Computed properties of Mn3Fe2Ni (Pmm2)

The starting structure is that of Fe (Fm-3m), with 1/2 of the Fe replaced by Mn and 1/6 of the Fe replaced by Ni in one ordered arrangement.

PBEsol: plane-wave DFT, gave the structure
MACE-MPA-0: machine-learned potential, relaxed for itself

Computing times, on virtual CPUs of a shared Intel Xeon (Granite Rapids) server
Method | k-points | One run
PBEsol | 16×11×6 | 3.2 min on 6 CPUs
MACE-MPA-0 | n/a | under 1 s on 1 CPU
One run is the wall time to compute the 6-atom cell from scratch, at fixed geometry with those k-points, plus any analysis of its bands, orbitals and charges, which differs between methods.

The formation energy's elemental references include antiferromagnetic fcc Mn. Bulk Mn3Fe2Ni was computed with parallel spins. At its relaxed geometry under PBEsol, the lower of two antiparallel starts ends within 15 meV per magnetic atom, so the true order is left open.

data_Mn3Fe2Ni
_symmetry_space_group_name_H-M 'Pmm2'
_symmetry_Int_Tables_number 25
_cell_length_a 2.448
_cell_length_b 3.475
_cell_length_c 7.363
_cell_angle_alpha 90
_cell_angle_beta 90
_cell_angle_gamma 90
loop_
_atom_site_label
_atom_site_fract_x
_atom_site_fract_y
_atom_site_fract_z
Mn1 0 0 0.9944
Mn2 0.5 0.5 0.5016
Mn3 0 0 0.6681
Fe1 0 0 0.336
Fe2 0.5 0.5 0.8335
Ni1 0.5 0.5 0.1664

Property | Method and value
Formation energy (eV/atom) | MACE-MPA-0 gives 0.022
Volume per atom (Å³) | MACE-MPA-0 gives 11.12
Bulk modulus (GPa) | MACE-MPA-0 gives 135

The force field MEAM disagrees on the volume per atom, giving 12.01 Å³. r2SCAN in a DFT program has no result, as it didn't converge within the allowed steps.

At 0 K, MACE-MPA-0 finds no imaginary vibration in a supercell of 48 atoms.